Ti3Ir (Cmcm)

Ti3Ir was modelled from Ti3Rh (Cmcm) by replacing Rh by Ir.

How was it computed?
The geometry is from r2SCAN (500 eV cutoff) under symmetry constraints. Values from the hybrid HSE06 follow a separate relaxation.

Computing times, on virtual CPUs of a shared AMD EPYC server
Method | k-points | One run
r2SCAN | 7×7×8 | 70 s on 1 CPU
r2SCAN+SOC | 7×7×8 | 1.7 min on 2 CPUs
HSE06 | 6×6×7 | 68 s on 4 CPUs
One run is the wall time to compute the 8-atom cell from scratch, at fixed geometry with those k-points, plus any analysis of its bands, orbitals and charges, which differs between methods.

The resistivity is only the part that phonons cause in a perfect, ordered crystal, by the Boltzmann equation with harmonic phonons and no thermal expansion. In tests, half of 74 compounds measured 1.1 to 2 times r2SCAN's value, or 1.2 to 2.1 times PBEsol's, in part from their defects. A quarter measured more, carbides often several times as much, and a few about a third less than was computed. Spin-orbit coupling is left out, and can matter with Ir: in tests with Ta, W, Re, Ir and Pt, leaving it out put the resistivity 4 to 36% low. The mean over directions is the inverse of the mean conductivity, and is near a polycrystal's value. HSE06 tends to make a metal's bands too wide and its moments too large, so a GGA is often nearer to measurement.

Where are the atoms?
The crystal is orthorhombic (Cmcm). Its primitive cell in JSON:
{"lattice_angstrom": [[3.1793, -4.4464, 0.0], [3.1793, 4.4464, 0.0], [0.0, 0.0, 4.4055]], "species": ["Ti", "Ti", "Ti", "Ti", "Ti", "Ti", "Ir", "Ir"], "fractional": [[0.8954, 0.1046, 0.75], [0.1046, 0.8954, 0.25], [0.8702, 0.6171, 0.75], [0.1298, 0.3829, 0.25], [0.6171, 0.8702, 0.25], [0.3829, 0.1298, 0.75], [0.3709, 0.6291, 0.75], [0.6291, 0.3709, 0.25]]}

What does the calculation predict?
Formation energy (eV/atom): r2SCAN gives −0.613, HSE06 gives −0.651
Volume per atom (Å³): r2SCAN gives 15.57, HSE06 gives 15.51
Resistivity from phonons at 300 K (mean over directions), in μΩ cm: r2SCAN gives 34.3

It has no band gap in r2SCAN, and the states at the Fermi level are mainly Ti d. It has none in HSE06 either.

What has been measured?
A sample of this composition has been made, with a cell that fits Pm-3n (quoted by Chen et al., 2019).

What is known of its stability?
At 0 K, r2SCAN finds no imaginary vibration in a supercell of 96 atoms.